Computed properties of Mg2CdHg5Se2Te6 (P1)

This crystal was derived from MgCd3SeTe3 (Cm; itself made from CdTe by substitution) by replacing 83.3% of the Cd by Hg in an ordered pattern.

VASP relaxed the cell in r2SCAN, with PBE PAW potentials (Mg, Se, Cd, Te, Hg), a 450 eV cutoff, Gaussian smearing of 0.02 eV. That geometry also served for the hybrid HSE06 (VASP). A copy was also relaxed with PBEsol (VASP).

Computing times, on virtual CPUs of a shared Intel Xeon server
Method | k-points | One run
r2SCAN (VASP) | 4×4×4 | not given
r2SCAN (GPAW) | 4×4×4 | 43 min on 8 CPUs
PBEsol (VASP) | 4×4×4 | not given
HSE06 (VASP) | 2×2×2 | not given
One run is the wall time to compute the 16-atom cell from scratch, at fixed geometry with those k-points, plus any analysis of its bands, orbitals and charges, which differs between methods.

Spin-orbit coupling is left out of the properties listed below, though the crystal holds Hg and Te.

The crystal is triclinic (P1). Its primitive cell in extended XYZ format, in Å:
16
Lattice="-4.7696 2.2855 -6.952 -8.4401 -2.2856 -0.0089 -3.6705 4.5713 6.9432" pbc="T T T"
Mg -7.791 -0.016 -1.183
Mg -7.8 4.585 -1.202
Se -3.712 0.002 0.998
Se -12.151 2.284 0.997
Hg -6.109 2.28 -4.636
Hg -9.766 2.291 2.29
Hg -3.842 2.292 -0.522
Hg -10.516 2.301 -4.148
Hg -5.745 4.555 2.817
Cd -12.293 4.569 -0.445
Te -6.387 2.285 -1.819
Te -10.024 2.285 5.12
Te -10.245 0.002 -2.496
Te -5.505 2.282 4.49
Te -8.281 -0.005 1.543
Te -8.272 4.576 1.533

Property | r2SCAN | HSE06 | PBEsol
Band gap (eV) | 0.20 | 0.61 | 0.00
Formation energy (eV/atom) | −0.457 | n/a | −0.344
Volume per atom (Å³) | 33.50 | n/a | 32.77

The r2SCAN gap is so narrow that the bands may be crossed or inverted. In GPAW, r2SCAN gives a band gap of 0.29 eV.

At 0 K, the machine-learned potential PET-MAD-S 1.6+D3(BJ) finds no imaginary vibration in a supercell of 64 atoms.